Relaxed structures: ZrN

In ZrN, every Zr atom was replaced by Ti, Nb, In or Hf. Each began in the structure of ZrN, and the atoms and the lattice relaxed within its symmetry.

ZrN (Fm-3m), relaxed in PBE (GPAW):
{"group": "Fm-3m", "cell": {"a": 4.584}, "sites": [["N", "4a", 0, 0, 0], ["Zr", "4b", 0, 0, 0.5]]}

ZrN (Fm-3m), relaxed in PBEsol (SIESTA):
{"group": "Fm-3m", "cell": {"a": 4.566}, "sites": [["N", "4a", 0, 0, 0], ["Zr", "4b", 0, 0, 0.5]]}

NbN (Fm-3m), unstable to distortion according to a learned potential, relaxed in PBEsol (SIESTA):
{"group": "Fm-3m", "cell": {"a": 4.394}, "sites": [["N", "4a", 0, 0, 0], ["Nb", "4b", 0, 0, 0.5]]}

InN (Fm-3m), relaxed in PBE (GPAW):
{"group": "Fm-3m", "cell": {"a": 4.697}, "sites": [["In", "4b", 0, 0, 0.5], ["N", "4a", 0, 0, 0]]}

InN (Fm-3m), relaxed in AM05 (VASP):
{"group": "Fm-3m", "cell": {"a": 4.647}, "sites": [["In", "4b", 0, 0, 0.5], ["N", "4a", 0, 0, 0]]}

HfN (Fm-3m), relaxed in AM05 (VASP):
{"group": "Fm-3m", "cell": {"a": 4.484}, "sites": [["Hf", "4b", 0, 0, 0.5], ["N", "4a", 0, 0, 0]]}

InN (Fm-3m), held on the lattice of ZrN, relaxed in PBE (GPAW):
{"group": "Fm-3m", "cell": {"a": 4.584}, "sites": [["In", "4b", 0, 0, 0.5], ["N", "4a", 0, 0, 0]]}

InN (Fm-3m), held on the lattice of ZrN, relaxed in AM05 (VASP):
{"group": "Fm-3m", "cell": {"a": 4.55}, "sites": [["In", "4b", 0, 0, 0.5], ["N", "4a", 0, 0, 0]]}

InN (Fm-3m), held on the lattice of ZrN, relaxed in PBEsol (SIESTA):
{"group": "Fm-3m", "cell": {"a": 4.566}, "sites": [["In", "4b", 0, 0, 0.5], ["N", "4a", 0, 0, 0]]}
